Relaxed structures: MoReS4

In MoReS4, every S atom was replaced by Se or Te. Each began in the structure of MoReS4, and the atoms and the lattice relaxed within its symmetry.

MoReS4 (P-6m2), unstable to distortion according to a learned potential, relaxed in rev-vdW-DF2 (VASP):
{"group": "P-6m2", "cell": {"a": 3.164, "c": 12.177}, "sites": [["Mo", "1b", 0, 0, 0.5], ["Re", "1c", "1/3", "2/3", 0], ["S", "2g", 0, 0, 0.1287], ["S", "2h", "1/3", "2/3", 0.3708]]}

MoReSe4 (P-6m2), spin-polarized, unstable to distortion according to a learned potential, relaxed in rev-vdW-DF2 (VASP):
{"group": "P-6m2", "cell": {"a": 3.306, "c": 12.849}, "sites": [["Mo", "1b", 0, 0, 0.5], ["Re", "1c", "1/3", "2/3", 0], ["Se", "2g", 0, 0, 0.1294], ["Se", "2h", "1/3", "2/3", 0.3693]]}

MoReTe4 (P-6m2), unstable to distortion according to a learned potential, relaxed in rev-vdW-DF2 (VASP):
{"group": "P-6m2", "cell": {"a": 3.593, "c": 13.708}, "sites": [["Mo", "1b", 0, 0, 0.5], ["Re", "1c", "1/3", "2/3", 0], ["Te", "2g", 0, 0, 0.1253], ["Te", "2h", "1/3", "2/3", 0.3691]]}

MoReSe4 (P-6m2), held on the lattice of MoReS4, relaxed in rev-vdW-DF2 (VASP):
{"group": "P-6m2", "cell": {"a": 3.164, "c": 12.178}, "sites": [["Mo", "1b", 0, 0, 0.5], ["Re", "1c", "1/3", "2/3", 0], ["Se", "2g", 0, 0, 0.1423], ["Se", "2h", "1/3", "2/3", 0.3597]]}
